Tetragonal Be2SnGeBi4 from first principles

This crystal was modelled from Be2SnGeAs4 (I-4) by replacing As by Bi.

r2SCAN: meta-GGA DFT (VASP), gave the structure
PBEsol: plane-wave DFT (VASP), relaxed for itself
MACE-MPA-0: machine-learned potential, relaxed for itself

Computing times, on virtual CPUs of a shared Intel Xeon server
Method | k-points | One run
r2SCAN (VASP) | 9×9×9 | not given
r2SCAN (GPAW) | 9×9×9 | 9.1 min on 8 CPUs
PBEsol (VASP) | 9×9×9 | not given
SCAN (VASP) | 9×9×9 | not given
HSE06 (VASP) | 8×8×8 | not given
MACE-MPA-0 | n/a | under 1 s on 1 CPU
One run is the wall time to compute the 8-atom cell from scratch, at fixed geometry with those k-points, plus any analysis of its bands, orbitals and charges, which differs between methods. HSE06 (VASP) takes its exact exchange from every second k-point along each axis.

The density of states is a broadened average over interpolated bands, and can be 20% or more from the value at the Fermi level itself.

The crystal is tetragonal (I-4). Its primitive cell in extended XYZ format, in Å:
8
Lattice="-3.0795 3.0795 6.2234 3.0795 -3.0795 6.2234 3.0795 3.0795 -6.2234" pbc="T T T"
Be 0 0 0
Be 3.079 0 3.112
Ge 0 3.079 3.112
Bi -1.609 1.804 7.829
Bi 1.804 1.609 4.618
Bi 4.689 1.276 1.605
Bi 1.276 1.47 -1.605
Sn 0 0 6.223

Property | Method and value
Formation energy (eV/atom) | r2SCAN gives 0.199, PBEsol gives 0.240, MACE-MPA-0 gives 0.234
Volume per atom (Å³) | r2SCAN gives 29.51, PBEsol gives 28.92, MACE-MPA-0 gives 29.59
Bulk modulus (GPa) | MACE-MPA-0 gives 43
Density of states at E_F (states/eV per atom) | r2SCAN gives 0.04, PBEsol gives 0.08

It has no band gap in r2SCAN.

At 0 K, MACE-MPA-0 finds no imaginary vibration in a supercell of 64 atoms. In r2SCAN it is unstable against its elements.